Orthorhombic PbGeSTe from first principles

PbGeSTe was modelled from PbSnSTe (Pmm2; itself made from PbS by substitution) by replacing Sn by Ge.

The DFT code relaxed the cell in PBEsol, with the DFT code's soft PAW datasets, plane waves to 420 eV, Gaussian smearing of 0.1 eV. A copy was also relaxed with the machine-learned potential PET-OMAD-S.

Computing times, on virtual CPUs of a shared Intel Xeon (Granite Rapids) server
Method | k-points | One run
PBEsol | 9×6×9 | 94 s on 1 CPU
PET-OMAD-S | n/a | under 1 s on 1 CPU
One run is the wall time to compute the 4-atom cell from scratch, at fixed geometry with those k-points, plus any analysis of its bands, orbitals and charges, which differs between methods.

A machine-learned potential finds that this structure, once disturbed, distorts and gains at least 84 meV per atom. The formation energy's elemental references include the S8 molecule.

The crystal is orthorhombic, Pmm2 (No. 25), with a = 4.153 Å, b = 6.053 Å, c = 4.230 Å. Its sites are S 1b (0, 1/2, 0.248); Ge 1a (0, 0, 0.256); Te 1c (1/2, 0, 0.698); Pb 1d (1/2, 1/2, 0.798). Ge has 4 Te at 2.80 to 3.14 Å.

The polar vibrations of monochalcogenides of Ge, Sn or Pb are sensitive to the pseudopotential, the basis and, with a narrow gap or none, the k-mesh. Under one functional, two programs can differ on them by tens of cm⁻¹, and even on whether the cell is stable, so a difference between methods needn't come from the functional. At 0 K, PBEsol finds it unstable, with imaginary vibration at the zone centre (down to 164i cm⁻¹).

Property | Method and value
Formation energy (eV/atom) | PBEsol gives −0.225, PET-OMAD-S gives −0.229
Volume per atom (Å³) | PBEsol gives 26.58, PET-OMAD-S gives 26.68
Highest TO phonon at Γ (cm⁻¹) | PBEsol gives 151, PET-OMAD-S gives 143

It has no band gap in PBEsol.